Relaxed structures: Bi4Se7S

A uniaxial stress strained Bi4Se7S along [010]. Positive strain is tensile. Indices refer to the conventional cell of the ordered crystal (Cm). The atoms and the rest of the lattice relaxed, so that the only stress is the imposed one.

Bi4Se7S (Cm), relaxed in r2SCAN+D3(BJ) (VASP):
{"group": "Cm", "cell": {"a": 16.675, "b": 4.143, "c": 12.007, "beta": 127.54}, "sites": [["Bi", "2a", 0.1091, 0, 0.3917], ["Bi", "2a", 0.2038, 0, 0.0985], ["Bi", "2a", 0.3013, 0.5, 0.9089], ["Bi", "2a", 0.3905, 0.5, 0.606], ["S", "2a", 0.3383, 0.5, 0.153], ["Se", "2a", 0.0384, 0.5, 0.9469], ["Se", "2a", 0.0851, 0.5, 0.5424], ["Se", "2a", 0.154, 0, 0.8361], ["Se", "2a", 0.2109, 0.5, 0.3432], ["Se", "2a", 0.2898, 0, 0.6554], ["Se", "2a", 0.4146, 0, 0.4537], ["Se", "2a", 0.4644, 0, 0.0643]]}

Bi4Se7S (Cm), -0.8% uniaxial strain along [010], relaxed in r2SCAN+D3(BJ) (VASP):
{"group": "Cm", "cell": {"a": 16.72, "b": 4.11, "c": 12.034, "beta": 127.6}, "sites": [["Bi", "2a", 0.109, 0, 0.3915], ["Bi", "2a", 0.2039, 0, 0.0986], ["Bi", "2a", 0.3012, 0.5, 0.9088], ["Bi", "2a", 0.3905, 0.5, 0.6061], ["S", "2a", 0.3388, 0.5, 0.1529], ["Se", "2a", 0.038, 0.5, 0.9466], ["Se", "2a", 0.085, 0.5, 0.5429], ["Se", "2a", 0.1535, 0, 0.8361], ["Se", "2a", 0.2112, 0.5, 0.3433], ["Se", "2a", 0.2894, 0, 0.6553], ["Se", "2a", 0.4147, 0, 0.4532], ["Se", "2a", 0.4649, 0, 0.0647]]}

Bi4Se7S (Cm), -0.8% uniaxial strain along [010], relaxed in rev-vdW-DF2 (VASP):
{"group": "Cm", "cell": {"a": 16.829, "b": 4.117, "c": 11.951, "beta": 128.03}, "sites": [["Bi", "2a", 0.1046, 0, 0.382], ["Bi", "2a", 0.2078, 0, 0.1049], ["Bi", "2a", 0.2988, 0.5, 0.9031], ["Bi", "2a", 0.3933, 0.5, 0.6153], ["S", "2a", 0.3425, 0.5, 0.1574], ["Se", "2a", 0.0392, 0.5, 0.9449], ["Se", "2a", 0.0848, 0.5, 0.5404], ["Se", "2a", 0.1511, 0, 0.8322], ["Se", "2a", 0.2124, 0.5, 0.3419], ["Se", "2a", 0.2871, 0, 0.6569], ["Se", "2a", 0.4138, 0, 0.456], ["Se", "2a", 0.4648, 0, 0.0651]]}

Bi4Se7S (Cm), -1.6% uniaxial strain along [010], relaxed in r2SCAN+D3(BJ) (VASP):
{"group": "Cm", "cell": {"a": 16.764, "b": 4.076, "c": 12.06, "beta": 127.67}, "sites": [["Bi", "2a", 0.1089, 0, 0.3913], ["Bi", "2a", 0.2041, 0, 0.0987], ["Bi", "2a", 0.3011, 0.5, 0.9086], ["Bi", "2a", 0.3906, 0.5, 0.6063], ["S", "2a", 0.3393, 0.5, 0.1529], ["Se", "2a", 0.0376, 0.5, 0.9463], ["Se", "2a", 0.0849, 0.5, 0.5432], ["Se", "2a", 0.153, 0, 0.8362], ["Se", "2a", 0.2115, 0.5, 0.3434], ["Se", "2a", 0.289, 0, 0.6552], ["Se", "2a", 0.4147, 0, 0.4528], ["Se", "2a", 0.4654, 0, 0.065]]}

Bi4Se7S (Cm), -1.6% uniaxial strain along [010], relaxed in rev-vdW-DF2 (VASP):
{"group": "Cm", "cell": {"a": 16.874, "b": 4.084, "c": 11.976, "beta": 128.1}, "sites": [["Bi", "2a", 0.1044, 0, 0.3817], ["Bi", "2a", 0.208, 0, 0.1051], ["Bi", "2a", 0.2986, 0.5, 0.9029], ["Bi", "2a", 0.3934, 0.5, 0.6156], ["S", "2a", 0.3431, 0.5, 0.1574], ["Se", "2a", 0.0388, 0.5, 0.9446], ["Se", "2a", 0.0847, 0.5, 0.5407], ["Se", "2a", 0.1506, 0, 0.8323], ["Se", "2a", 0.2127, 0.5, 0.342], ["Se", "2a", 0.2867, 0, 0.6568], ["Se", "2a", 0.4138, 0, 0.4556], ["Se", "2a", 0.4652, 0, 0.0654]]}

Bi4Se7S (Cm), -2.4% uniaxial strain along [010], relaxed in r2SCAN+D3(BJ) (VASP):
{"group": "Cm", "cell": {"a": 16.808, "b": 4.043, "c": 12.086, "beta": 127.74}, "sites": [["Bi", "2a", 0.1087, 0, 0.3911], ["Bi", "2a", 0.2042, 0, 0.0989], ["Bi", "2a", 0.301, 0.5, 0.9084], ["Bi", "2a", 0.3906, 0.5, 0.6064], ["S", "2a", 0.3399, 0.5, 0.1529], ["Se", "2a", 0.0372, 0.5, 0.946], ["Se", "2a", 0.0848, 0.5, 0.5436], ["Se", "2a", 0.1525, 0, 0.8363], ["Se", "2a", 0.2118, 0.5, 0.3434], ["Se", "2a", 0.2886, 0, 0.6552], ["Se", "2a", 0.4148, 0, 0.4525], ["Se", "2a", 0.4658, 0, 0.0652]]}

Bi4Se7S (Cm), -2.4% uniaxial strain along [010], relaxed in rev-vdW-DF2 (VASP):
{"group": "Cm", "cell": {"a": 16.92, "b": 4.051, "c": 12.001, "beta": 128.16}, "sites": [["Bi", "2a", 0.1042, 0, 0.3814], ["Bi", "2a", 0.2082, 0, 0.1052], ["Bi", "2a", 0.2985, 0.5, 0.9027], ["Bi", "2a", 0.3934, 0.5, 0.6159], ["S", "2a", 0.3436, 0.5, 0.1574], ["Se", "2a", 0.0385, 0.5, 0.9443], ["Se", "2a", 0.0846, 0.5, 0.5411], ["Se", "2a", 0.1501, 0, 0.8324], ["Se", "2a", 0.213, 0.5, 0.3421], ["Se", "2a", 0.2863, 0, 0.6568], ["Se", "2a", 0.4138, 0, 0.4553], ["Se", "2a", 0.4657, 0, 0.0656]]}

Bi4Se7S (Cm), -2.4% uniaxial strain along [010], other dimensions held, relaxed in r2SCAN+D3(BJ) (VASP):
{"group": "Cm", "cell": {"a": 16.676, "b": 4.043, "c": 12.008, "beta": 127.54}, "sites": [["Bi", "2a", 0.1076, 0, 0.3892], ["Bi", "2a", 0.2044, 0, 0.1], ["Bi", "2a", 0.3011, 0.5, 0.9074], ["Bi", "2a", 0.3915, 0.5, 0.6082], ["S", "2a", 0.3403, 0.5, 0.1536], ["Se", "2a", 0.0373, 0.5, 0.9454], ["Se", "2a", 0.085, 0.5, 0.5434], ["Se", "2a", 0.1525, 0, 0.8358], ["Se", "2a", 0.2122, 0.5, 0.3434], ["Se", "2a", 0.288, 0, 0.6551], ["Se", "2a", 0.4143, 0, 0.4525], ["Se", "2a", 0.4658, 0, 0.0659]]}

Bi4Se7S (Cm), -2.4% uniaxial strain along [010], other dimensions held, relaxed in rev-vdW-DF2 (VASP):
{"group": "Cm", "cell": {"a": 16.783, "b": 4.051, "c": 11.926, "beta": 127.97}, "sites": [["Bi", "2a", 0.103, 0, 0.3793], ["Bi", "2a", 0.2084, 0, 0.1064], ["Bi", "2a", 0.2985, 0.5, 0.9016], ["Bi", "2a", 0.3944, 0.5, 0.6178], ["S", "2a", 0.344, 0.5, 0.1579], ["Se", "2a", 0.0386, 0.5, 0.9437], ["Se", "2a", 0.0849, 0.5, 0.5408], ["Se", "2a", 0.15, 0, 0.8319], ["Se", "2a", 0.2135, 0.5, 0.3422], ["Se", "2a", 0.2857, 0, 0.6566], ["Se", "2a", 0.4135, 0, 0.4556], ["Se", "2a", 0.4655, 0, 0.0661]]}
